Relaxed structures: Ti2ZnN

In Ti2ZnN, one Zn atom in 8 was replaced by Sb or Bi. All runs used one cell of 32 atoms, in which the atoms and the lattice relaxed.

Sb substituting for Zn in Ti2ZnN (P63/mmc), 1 in 8, relaxed in r2SCAN:
{"group": "P-6m2", "cell": {"a": 6.018, "c": 13.379}, "sites": [["N", "2h", "1/3", "2/3", 0.2529], ["N", "6n", 0.3326, 0.1663, 0.2517], ["Sb", "1a", 0, 0, 0], ["Ti", "2g", 0, 0, 0.3357], ["Ti", "2i", "2/3", "1/3", 0.1674], ["Ti", "6n", 0.1688, 0.3376, 0.1667], ["Ti", "6n", 0.5003, 0.0007, 0.3361], ["Zn", "1f", "2/3", "1/3", 0.5], ["Zn", "3j", 0.5008, 0.0017, 0], ["Zn", "3k", 0.1667, 0.3334, 0.5]]}

Sb substituting for Zn in Ti2ZnN (P63/mmc), 1 in 8, relaxed in PBEsol:
{"group": "P-6m2", "cell": {"a": 5.98, "c": 13.29}, "sites": [["N", "2h", "1/3", "2/3", 0.2527], ["N", "6n", 0.3327, 0.1664, 0.2516], ["Sb", "1a", 0, 0, 0], ["Ti", "2g", 0, 0, 0.3355], ["Ti", "2i", "2/3", "1/3", 0.1675], ["Ti", "6n", 0.1685, 0.337, 0.167], ["Ti", "6n", 0.5004, 0.0007, 0.3358], ["Zn", "1f", "2/3", "1/3", 0.5], ["Zn", "3j", 0.5002, 0.0004, 0], ["Zn", "3k", 0.1667, 0.3334, 0.5]]}

Sb substituting for Zn in Ti2ZnN (P63/mmc), 1 in 8, relaxed in HSE06:
{"group": "P-6m2", "cell": {"a": 6.009, "c": 13.371}, "sites": [["N", "2h", "1/3", "2/3", 0.2524], ["N", "6n", 0.3327, 0.1664, 0.2514], ["Sb", "1a", 0, 0, 0], ["Ti", "2g", 0, 0, 0.3331], ["Ti", "2i", "2/3", "1/3", 0.1689], ["Ti", "6n", 0.1688, 0.3375, 0.1675], ["Ti", "6n", 0.5002, 0.0003, 0.3341], ["Zn", "1f", "2/3", "1/3", 0.5], ["Zn", "3j", 0.5012, 0.0024, 0], ["Zn", "3k", 0.1669, 0.3338, 0.5]]}

Bi substituting for Zn in Ti2ZnN (P63/mmc), 1 in 8, relaxed in r2SCAN:
{"group": "P-6m2", "cell": {"a": 6.032, "c": 13.42}, "sites": [["Bi", "1a", 0, 0, 0], ["N", "2h", "1/3", "2/3", 0.255], ["N", "6n", 0.3332, 0.1666, 0.2526], ["Ti", "2g", 0, 0, 0.3359], ["Ti", "2i", "2/3", "1/3", 0.1677], ["Ti", "6n", 0.1699, 0.3399, 0.1693], ["Ti", "6n", 0.5007, 0.0015, 0.3369], ["Zn", "1f", "2/3", "1/3", 0.5], ["Zn", "3j", 0.0021, 0.501, 0], ["Zn", "3k", 0.1661, 0.3323, 0.5]]}

Bi substituting for Zn in Ti2ZnN (P63/mmc), 1 in 8, relaxed in PBEsol:
{"group": "P-6m2", "cell": {"a": 5.994, "c": 13.333}, "sites": [["Bi", "1a", 0, 0, 0], ["N", "2h", "1/3", "2/3", 0.2549], ["N", "6n", 0.3333, 0.1666, 0.2525], ["Ti", "2g", 0, 0, 0.3358], ["Ti", "2i", "2/3", "1/3", 0.168], ["Ti", "6n", 0.1696, 0.3392, 0.1696], ["Ti", "6n", 0.5008, 0.0015, 0.3366], ["Zn", "1f", "2/3", "1/3", 0.5], ["Zn", "3j", 0.0033, 0.5016, 0], ["Zn", "3k", 0.1661, 0.3323, 0.5]]}

Bi substituting for Zn in Ti2ZnN (P63/mmc), 1 in 8, relaxed in HSE06:
{"group": "P-6m2", "cell": {"a": 6.027, "c": 13.407}, "sites": [["Bi", "1a", 0, 0, 0], ["N", "2h", "1/3", "2/3", 0.2546], ["N", "6n", 0.3334, 0.1667, 0.2521], ["Ti", "2g", 0, 0, 0.3331], ["Ti", "2i", "2/3", "1/3", 0.1694], ["Ti", "6n", 0.17, 0.3401, 0.1702], ["Ti", "6n", 0.5006, 0.0012, 0.3349], ["Zn", "1f", "2/3", "1/3", 0.5], ["Zn", "3j", 0.0001, 0.5, 0], ["Zn", "3k", 0.1662, 0.3324, 0.5]]}
